Relaxed structures: Ba2InGaO5

Biaxial strain was applied to Ba2InGaO5 in the (001) plane. Positive strain is tensile. Indices refer to the conventional cell of the ordered crystal (Cm). The atoms and the rest of the lattice relaxed, so that the only stress is the imposed one.

Ba2InGaO5 (Cm), relaxed in r2SCAN (VASP):
{"group": "Cm", "cell": {"a": 11.368, "b": 4.229, "c": 6.292, "beta": 105.82}, "sites": [["Ba", "2a", 0.096, 0.5, 0.3212], ["Ba", "2a", 0.3878, 0, 0.6627], ["Ga", "2a", 0.3503, 0.5, 0.1179], ["In", "2a", 0.1501, 0, 0.8913], ["O", "2a", 0.1528, 0, 0.5677], ["O", "2a", 0.1792, 0.5, 0.9545], ["O", "2a", 0.3377, 0, 0.0743], ["O", "2a", 0.3579, 0.5, 0.4123], ["O", "2a", 0.4882, 0.5, 0.9982]]}

Ba2InGaO5 (Cm), relaxed in SG4 (VASP):
{"group": "Cm", "cell": {"a": 11.318, "b": 4.236, "c": 6.213, "beta": 106.31}, "sites": [["Ba", "2a", 0.113, 0.5, 0.3366], ["Ba", "2a", 0.4027, 0, 0.6801], ["Ga", "2a", 0.149, 0, 0.8791], ["In", "2a", 0.3504, 0.5, 0.1111], ["O", "2a", 0.0118, 0, 0.0013], ["O", "2a", 0.1436, 0, 0.5823], ["O", "2a", 0.1612, 0.5, 0.9231], ["O", "2a", 0.3214, 0, 0.0481], ["O", "2a", 0.3468, 0.5, 0.4383]]}

Ba2InGaO5 (Cm), -0.5% biaxial strain in the (001) plane, relaxed in r2SCAN (VASP):
{"group": "Cm", "cell": {"a": 11.311, "b": 4.208, "c": 6.325, "beta": 105.61}, "sites": [["Ba", "2a", 0.0957, 0.5, 0.3205], ["Ba", "2a", 0.3884, 0, 0.6635], ["Ga", "2a", 0.3503, 0.5, 0.1183], ["In", "2a", 0.15, 0, 0.8906], ["O", "2a", 0.1527, 0, 0.5685], ["O", "2a", 0.1789, 0.5, 0.9554], ["O", "2a", 0.3378, 0, 0.0743], ["O", "2a", 0.3581, 0.5, 0.4114], ["O", "2a", 0.488, 0.5, 0.9976]]}

Ba2InGaO5 (Cm), -0.5% biaxial strain in the (001) plane, relaxed in PBEsol (VASP):
{"group": "Cm", "cell": {"a": 11.263, "b": 4.208, "c": 6.253, "beta": 106.14}, "sites": [["Ba", "2a", 0.1122, 0.5, 0.3357], ["Ba", "2a", 0.4029, 0, 0.6806], ["Ga", "2a", 0.149, 0, 0.8789], ["In", "2a", 0.3506, 0.5, 0.112], ["O", "2a", 0.0119, 0, 0.002], ["O", "2a", 0.1434, 0, 0.5836], ["O", "2a", 0.1611, 0.5, 0.9245], ["O", "2a", 0.3219, 0, 0.046], ["O", "2a", 0.347, 0.5, 0.4368]]}

Ba2InGaO5 (Cm), -0.5% biaxial strain in the (001) plane, relaxed in SG4 (VASP):
{"group": "Cm", "cell": {"a": 11.26, "b": 4.215, "c": 6.246, "beta": 106.15}, "sites": [["Ba", "2a", 0.1124, 0.5, 0.3358], ["Ba", "2a", 0.403, 0, 0.6806], ["Ga", "2a", 0.1491, 0, 0.8788], ["In", "2a", 0.3505, 0.5, 0.1118], ["O", "2a", 0.012, 0, 0.0019], ["O", "2a", 0.1433, 0, 0.5833], ["O", "2a", 0.1611, 0.5, 0.9234], ["O", "2a", 0.3218, 0, 0.047], ["O", "2a", 0.3469, 0.5, 0.4373]]}

Ba2InGaO5 (Cm), +0.5% biaxial strain in the (001) plane, relaxed in r2SCAN (VASP):
{"group": "Cm", "cell": {"a": 11.424, "b": 4.25, "c": 6.261, "beta": 106.01}, "sites": [["Ba", "2a", 0.1128, 0.5, 0.338], ["Ba", "2a", 0.4036, 0, 0.6782], ["Ga", "2a", 0.1496, 0, 0.8825], ["In", "2a", 0.3499, 0.5, 0.1081], ["O", "2a", 0.0116, 0, 0.0012], ["O", "2a", 0.1424, 0, 0.5868], ["O", "2a", 0.1625, 0.5, 0.9254], ["O", "2a", 0.3205, 0, 0.0466], ["O", "2a", 0.3471, 0.5, 0.4333]]}

Ba2InGaO5 (Cm), +0.5% biaxial strain in the (001) plane, relaxed in PBEsol (VASP):
{"group": "Cm", "cell": {"a": 11.376, "b": 4.25, "c": 6.187, "beta": 106.47}, "sites": [["Ba", "2a", 0.1133, 0.5, 0.3372], ["Ba", "2a", 0.4024, 0, 0.6793], ["Ga", "2a", 0.1489, 0, 0.8797], ["In", "2a", 0.3505, 0.5, 0.1105], ["O", "2a", 0.0116, 0, 0.0009], ["O", "2a", 0.1439, 0, 0.5818], ["O", "2a", 0.1615, 0.5, 0.9239], ["O", "2a", 0.3212, 0, 0.048], ["O", "2a", 0.3466, 0.5, 0.4387]]}

Ba2InGaO5 (Cm), +0.5% biaxial strain in the (001) plane, relaxed in SG4 (VASP):
{"group": "Cm", "cell": {"a": 11.373, "b": 4.257, "c": 6.181, "beta": 106.49}, "sites": [["Ba", "2a", 0.1137, 0.5, 0.3374], ["Ba", "2a", 0.4022, 0, 0.6794], ["Ga", "2a", 0.1489, 0, 0.8795], ["In", "2a", 0.3504, 0.5, 0.1103], ["O", "2a", 0.0116, 0, 0.0008], ["O", "2a", 0.1439, 0, 0.5815], ["O", "2a", 0.1614, 0.5, 0.9227], ["O", "2a", 0.3211, 0, 0.0492], ["O", "2a", 0.3467, 0.5, 0.4392]]}

Ba2InGaO5 (Cm), +1% biaxial strain in the (001) plane, relaxed in r2SCAN (VASP):
{"group": "Cm", "cell": {"a": 11.481, "b": 4.271, "c": 6.23, "beta": 106.2}, "sites": [["Ba", "2a", 0.1135, 0.5, 0.3389], ["Ba", "2a", 0.4032, 0, 0.6775], ["Ga", "2a", 0.1495, 0, 0.8828], ["In", "2a", 0.3498, 0.5, 0.1073], ["O", "2a", 0.0114, 0, 0.0007], ["O", "2a", 0.1428, 0, 0.586], ["O", "2a", 0.1625, 0.5, 0.9252], ["O", "2a", 0.3202, 0, 0.0474], ["O", "2a", 0.347, 0.5, 0.4341]]}

Ba2InGaO5 (Cm), +1% biaxial strain in the (001) plane, relaxed in PBEsol (VASP):
{"group": "Cm", "cell": {"a": 11.433, "b": 4.272, "c": 6.156, "beta": 106.64}, "sites": [["Ba", "2a", 0.1139, 0.5, 0.3381], ["Ba", "2a", 0.4021, 0, 0.6786], ["Ga", "2a", 0.1489, 0, 0.8801], ["In", "2a", 0.3504, 0.5, 0.1097], ["O", "2a", 0.0115, 0, 0.0004], ["O", "2a", 0.1442, 0, 0.581], ["O", "2a", 0.1616, 0.5, 0.9235], ["O", "2a", 0.3209, 0, 0.049], ["O", "2a", 0.3465, 0.5, 0.4396]]}

Ba2InGaO5 (Cm), +1% biaxial strain in the (001) plane, relaxed in SG4 (VASP):
{"group": "Cm", "cell": {"a": 11.43, "b": 4.278, "c": 6.15, "beta": 106.67}, "sites": [["Ba", "2a", 0.1143, 0.5, 0.3383], ["Ba", "2a", 0.4019, 0, 0.6786], ["Ga", "2a", 0.1489, 0, 0.8799], ["In", "2a", 0.3503, 0.5, 0.1095], ["O", "2a", 0.0115, 0, 0.0003], ["O", "2a", 0.1442, 0, 0.5807], ["O", "2a", 0.1615, 0.5, 0.9224], ["O", "2a", 0.3208, 0, 0.0502], ["O", "2a", 0.3466, 0.5, 0.4401]]}

Ba2InGaO5 (Cm), +1% biaxial strain in the (001) plane, other dimensions held, relaxed in r2SCAN (VASP):
{"group": "Cm", "cell": {"a": 11.481, "b": 4.271, "c": 6.297, "beta": 105.97}, "sites": [["Ba", "2a", 0.1137, 0.5, 0.3388], ["Ba", "2a", 0.4034, 0, 0.6785], ["Ga", "2a", 0.1496, 0, 0.8829], ["In", "2a", 0.3496, 0.5, 0.1072], ["O", "2a", 0.0112, 0, 0.0002], ["O", "2a", 0.1428, 0, 0.5886], ["O", "2a", 0.1626, 0.5, 0.9274], ["O", "2a", 0.32, 0, 0.0449], ["O", "2a", 0.3472, 0.5, 0.4316]]}

Ba2InGaO5 (Cm), +1% biaxial strain in the (001) plane, other dimensions held, relaxed in PBEsol (VASP):
{"group": "Cm", "cell": {"a": 11.433, "b": 4.272, "c": 6.223, "beta": 106.44}, "sites": [["Ba", "2a", 0.1142, 0.5, 0.3379], ["Ba", "2a", 0.4021, 0, 0.6796], ["Ga", "2a", 0.1489, 0, 0.8801], ["In", "2a", 0.3502, 0.5, 0.1097], ["O", "2a", 0.0112, 0, 0.9998], ["O", "2a", 0.1444, 0, 0.5835], ["O", "2a", 0.1616, 0.5, 0.9258], ["O", "2a", 0.3207, 0, 0.0464], ["O", "2a", 0.3467, 0.5, 0.4371]]}

Ba2InGaO5 (Cm), +1% biaxial strain in the (001) plane, other dimensions held, relaxed in SG4 (VASP):
{"group": "Cm", "cell": {"a": 11.43, "b": 4.278, "c": 6.217, "beta": 106.47}, "sites": [["Ba", "2a", 0.1146, 0.5, 0.3383], ["Ba", "2a", 0.4019, 0, 0.6797], ["Ga", "2a", 0.1489, 0, 0.8799], ["In", "2a", 0.35, 0.5, 0.1094], ["O", "2a", 0.0112, 0, 0.9997], ["O", "2a", 0.1444, 0, 0.5833], ["O", "2a", 0.1615, 0.5, 0.9247], ["O", "2a", 0.3206, 0, 0.0476], ["O", "2a", 0.3468, 0.5, 0.4375]]}
